Crystal record: Hg3RbNa2BiAs (P3m1)

This crystal was built from Cs3RbK2Bi2 (P3m1) by making a 1 + 1 superlattice of Bi and As (0001) planes, then replacing K by Na, then replacing Cs by Hg.

The geometry is from r2SCAN (VASP, 450 eV cutoff) under symmetry constraints. Values from PBEsol (VASP) and the machine-learned potential PET-MAD-S 1.6 follow a separate relaxation.

Computing times, on virtual CPUs of a shared Intel Xeon server
Method | k-points | One run
r2SCAN (VASP) | 9×9×4 | not given
r2SCAN (GPAW) | 9×9×4 | 4.9 min on 8 CPUs
PBEsol (VASP) | 9×9×4 | not given
HSE06 (VASP) | 8×8×4 | not given
PET-MAD-S 1.6 | n/a | under 1 s on 1 CPU
One run is the wall time to compute the 8-atom cell from scratch, at fixed geometry with those k-points, plus any analysis of its bands, orbitals and charges, which differs between methods. HSE06 (VASP) takes its exact exchange from every second k-point along each axis.

An atom moved by 2.1 Å as the cell relaxed, so its bonds may not be those that it was built with. The density of states is a broadened average over interpolated bands, and can be 20% or more from the value at the Fermi level itself.

The crystal is trigonal (P3m1). Its primitive cell in extended XYZ format, in Å:
8
Lattice="5.0686 0 0 -2.5343 4.3896 0 0 0 11.1371" pbc="T T T"
Na 0 2.926 1.749
Na 0 2.926 5.44
Rb 2.534 1.463 9.565
Hg 0 0 0.697
Hg 0 0 3.94
Hg 2.534 1.463 6.271
As 0 0 6.744
Bi 2.534 1.463 2.851

Property | r2SCAN | PBEsol | PET-MAD-S 1.6
Formation energy (eV/atom) | −0.234 | −0.184 | −0.242
Volume per atom (Å³) | 30.97 | 30.03 | 30.94
Density of states at E_F (states/eV per atom) | 0.33 | 0.34 | n/a

It has no band gap in r2SCAN. It has none in HSE06 either. OFR2 in the program VASP has no result, as its relaxation didn't settle in 14 steps.

At 0 K, PET-MAD-S 1.6 finds almost no stiffness against one strain.